Relaxed structures: TiSi6C7

The amount of Ge in TiSi6C7 was varied, by putting it in place of one Si atom (site 1 of 3) in cells of 70, 28 and 14 atoms. In each cell the atoms and the lattice relaxed.

Ge substituting for Si (site 1 of 3) in TiSi6C7 (Imm2), 8.33% Ge, relaxed in HSE06:
28
Lattice="-3.1116 0.0005 -4.4128 -3.1116 -0.0005 4.4128 -1.5559 10.9792 -2.2076" pbc="T T T"
C -3.161 7.81 -4.385
Ti -3.112 0 -3.324
Si -3.111 3.187 -3.318
Si -3.115 6.25 -3.313
Si -6.22 9.362 -3.302
Si -3.115 9.364 -3.302
C -4.668 9.351 -2.256
C -4.669 3.157 -2.232
C -4.668 6.186 -2.242
C -4.666 0.003 -2.074
C -1.557 0.008 -2.073
Si -4.668 1.631 -1.104
Si -1.556 1.638 -1.103
Si -4.668 4.688 -1.113
Si -1.556 4.71 -1.111
Ge -4.667 7.785 -1.095
Si -1.556 7.787 -1.102
C -6.223 1.695 -0.038
C -3.112 1.709 -0.044
C -6.22 4.724 -0.017
C -3.115 4.728 -0.018
C -3.062 7.81 0.028
Ti -3.112 0.03 1.094
Si -3.112 3.193 1.093
Si -3.109 6.251 1.099
C -4.667 3.17 2.184
C -4.667 6.247 2.198
C -4.667 9.279 2.172

Ge substituting for Si (site 1 of 3) in TiSi6C7 (Imm2), 8.33% Ge, relaxed in PBEsol:
28
Lattice="-3.1137 0.0004 -4.4155 -3.1137 -0.0003 4.4155 -1.5569 10.9957 -2.2085" pbc="T T T"
C -3.164 7.823 -4.386
Ti -3.114 -0.001 -3.333
Si -3.113 3.19 -3.318
Si -3.116 6.259 -3.314
Si -6.225 9.38 -3.305
Si -3.116 9.382 -3.305
C -4.671 9.365 -2.256
C -4.672 3.161 -2.232
C -4.671 6.195 -2.242
C -4.669 0.003 -2.078
C -1.559 0.008 -2.077
Si -4.671 1.629 -1.106
Si -1.557 1.636 -1.105
Si -4.671 4.694 -1.111
Si -1.557 4.717 -1.11
Ge -4.67 7.798 -1.094
Si -1.557 7.799 -1.101
C -6.227 1.698 -0.037
C -3.114 1.713 -0.044
C -6.224 4.731 -0.015
C -3.117 4.735 -0.016
C -3.063 7.822 0.029
Ti -3.114 0.031 1.088
Si -3.114 3.197 1.096
Si -3.111 6.261 1.101
C -4.67 3.175 2.186
C -4.67 6.256 2.201
C -4.67 9.292 2.174

Ge substituting for Si (site 1 of 3) in TiSi6C7 (Imm2), 8.33% Ge, relaxed in r2SCAN:
28
Lattice="-3.117 0.0004 -4.4198 -3.117 -0.0004 4.4198 -1.5586 11.0041 -2.2108" pbc="T T T"
C -3.168 7.828 -4.392
Ti -3.117 0 -3.33
Si -3.117 3.195 -3.324
Si -3.12 6.264 -3.319
Si -6.231 9.383 -3.306
Si -3.12 9.385 -3.306
C -4.676 9.366 -2.262
C -4.677 3.165 -2.236
C -4.676 6.199 -2.247
C -4.674 0.003 -2.07
C -1.56 0.008 -2.069
Si -4.676 1.634 -1.105
Si -1.558 1.641 -1.103
Si -4.676 4.7 -1.115
Si -1.558 4.721 -1.114
Ge -4.675 7.802 -1.097
Si -1.559 7.804 -1.104
C -6.233 1.705 -0.039
C -3.118 1.718 -0.045
C -6.231 4.735 -0.017
C -3.12 4.739 -0.018
C -3.066 7.827 0.027
Ti -3.117 0.03 1.094
Si -3.117 3.201 1.094
Si -3.114 6.265 1.1
C -4.675 3.178 2.187
C -4.675 6.26 2.201
C -4.675 9.295 2.174

Ge substituting for Si (site 1 of 3) in TiSi6C7 (Imm2), 8.33% Ge, relaxed in HISS:
28
Lattice="-3.0978 0.0006 -4.3935 -3.0978 -0.0006 4.3935 -1.549 10.9274 -2.1981" pbc="T T T"
C -3.145 7.773 -4.368
Ti -3.098 0 -3.306
Si -3.097 3.173 -3.305
Si -3.101 6.22 -3.299
Si -6.192 9.316 -3.287
Si -3.101 9.317 -3.287
C -4.648 3.143 -2.222
C -4.647 6.16 -2.232
C -4.647 9.303 -2.246
C -4.645 0.003 -2.063
C -1.55 0.007 -2.063
Si -4.647 1.625 -1.099
Si -1.549 1.631 -1.097
Si -4.647 4.668 -1.108
Si -1.549 4.689 -1.107
Ge -4.647 7.748 -1.091
Si -1.549 7.749 -1.097
C -6.195 1.688 -0.038
C -3.098 1.701 -0.044
C -6.193 4.702 -0.017
C -3.101 4.706 -0.018
C -3.05 7.772 0.025
Ti -3.098 0.028 1.091
Si -3.098 3.178 1.087
Si -3.095 6.221 1.094
C -4.646 3.156 2.174
C -4.647 6.217 2.187
C -4.647 9.235 2.162

Ge substituting for Si (site 1 of 3) in TiSi6C7 (Imm2), 16.7% Ge, relaxed in HSE06:
14
Lattice="-3.1235 0 0 0 0.0011 -4.4324 1.5617 -11.0024 -2.2135" pbc="T T T"
Si -1.562 -7.809 -5.553
Ti -1.562 -10.972 -5.547
C 0 -7.838 -4.461
C 0 -4.803 -4.465
C 0 -1.63 -4.482
C 0 -10.992 -4.303
Si 0 -9.366 -3.327
Si 0 -6.307 -3.335
Ge 0 -3.199 -3.309
C -1.562 -9.294 -2.263
C -1.562 -6.273 -2.239
C -1.562 -3.174 -2.14
Si -1.562 -4.755 -1.108
Si -1.562 -1.6 -1.095

Ge substituting for Si (site 1 of 3) in TiSi6C7 (Imm2), 16.7% Ge, relaxed in PBEsol:
14
Lattice="-3.1255 0 0 0 0.0008 -4.4345 1.5628 -11.0185 -2.2153" pbc="T T T"
Ti -1.563 -10.987 -5.557
Si -1.563 -7.822 -5.554
C 0 -7.85 -4.463
C 0 -4.811 -4.467
C 0 -1.633 -4.484
C 0 -11.007 -4.307
Si 0 -9.383 -3.33
Si 0 -6.317 -3.335
Ge 0 -3.202 -3.31
C -1.563 -9.307 -2.265
C -1.563 -6.282 -2.238
C -1.563 -3.178 -2.14
Si -1.563 -4.762 -1.108
Si -1.563 -1.599 -1.097

Ge substituting for Si (site 1 of 3) in TiSi6C7 (Imm2), 16.7% Ge, relaxed in r2SCAN:
14
Lattice="-3.1289 0 0 0 0.0009 -4.4391 1.5644 -11.0279 -2.2174" pbc="T T T"
Ti -1.564 -10.998 -5.557
Si -1.564 -7.827 -5.562
C 0 -7.856 -4.469
C 0 -4.815 -4.474
C 0 -1.639 -4.491
C 0 -11.017 -4.302
Si 0 -9.388 -3.331
Si 0 -6.321 -3.341
Ge 0 -3.207 -3.315
C -1.564 -9.31 -2.268
C -1.564 -6.287 -2.242
C -1.564 -3.181 -2.144
Si -1.564 -4.766 -1.111
Si -1.564 -1.604 -1.096

Ge substituting for Si (site 1 of 3) in TiSi6C7 (Imm2), 16.7% Ge, relaxed in HISS:
14
Lattice="-3.1087 0 0 0 0.0013 -4.4132 1.5543 -10.9492 -2.2034" pbc="T T T"
Ti -1.554 -10.92 -5.52
Si -1.554 -7.77 -5.529
C 0 -1.625 -4.462
C 0 -7.8 -4.441
C 0 -4.776 -4.445
C 0 -10.939 -4.282
Si 0 -9.319 -3.311
Si 0 -6.275 -3.321
Ge 0 -3.183 -3.295
C -1.554 -9.249 -2.253
C -1.554 -6.242 -2.229
C -1.554 -3.159 -2.135
Si -1.554 -4.731 -1.104
Si -1.554 -1.595 -1.09
